Orthorhombic Cs2Mg2Zn6As5P from first principles

This crystal was derived from CsCdZn3As3 (Pmm2) by replacing Cd by Mg, then replacing 16.7% of the As by P in an ordered pattern.

The geometry is from r2SCAN (VASP, 450 eV cutoff) under symmetry constraints. Single-point runs followed with the hybrid HSE06 (VASP). Values from PBEsol (VASP) follow a separate relaxation.

Computing times, on virtual CPUs of a shared AMD EPYC server
Method | k-points | One run
r2SCAN (VASP) | 4×4×4 | 3.8 min on 6 CPUs
PBEsol (VASP) | 4×4×4 | 3 min on 2 CPUs
mBJ (VASP) | 4×4×4 | 46 min on 2 CPUs
r2SCAN-L (VASP) | 4×4×4 | 14 min on 2 CPUs
r2SCAN0 (VASP) | 3×3×3 | 7.4 min on 16 CPUs
HSE06 (VASP) | 3×3×3 | 10 min on 16 CPUs
One run is the wall time to compute the 16-atom cell from scratch, at fixed geometry with those k-points, plus any analysis of its bands, orbitals and charges, which differs between methods. Semilocal runs correct the energies, forces and stresses of HSE06 (VASP) for a coarse k-mesh, and a single run's time leaves them out.

The formation energy's elemental references include orthorhombic P. The HSE06 k-mesh is coarse, which can put its gap about 0.05 eV off.

The crystal is orthorhombic (Fmm2). Its primitive cell in extended XYZ format, in Å:
16
Lattice="-4.1756 4.2633 0 -4.1756 -4.2633 0 4.1756 0 10.6784" pbc="T T T"
Zn -4.176 -2.122 3.738
Zn -4.176 2.122 3.738
Zn 0 2.088 7.003
Zn 0 -2.088 7.003
Zn 2.052 0 7.005
Zn -2.052 0 7.005
P 0 0 5.43
As -4.176 0 5.426
As -2.088 -2.132 2.388
As -2.088 2.132 2.388
As -2.088 -2.132 8.344
As -2.088 2.132 8.344
Mg -6.303 0 3.819
Mg -2.049 0 3.819
Cs 0 0 0.008
Cs -4.176 0 0.027

Property | r2SCAN | HSE06 | PBEsol
Band gap (eV) | 0.58 | 1.00 | 0.18
Formation energy (eV/atom) | −0.520 | n/a | −0.379
Volume per atom (Å³) | 23.76 | n/a | 23.01
Harmonic-mean electron mass (m_e) | 0.229 | 0.229 | n/a

In r2SCAN the gap is direct in this ordered cell; the valence edge is mainly As p; the conduction edge is mainly Zn s. r2SCAN0 typically makes a semiconductor's gap 0.7 eV too wide. The hybrid r2SCAN0 in the program VASP disagrees on the band gap, giving 1.85 eV.

At 0 K, the machine-learned potential SevenNet-l3i5 finds a vibration that is very soft or unstable.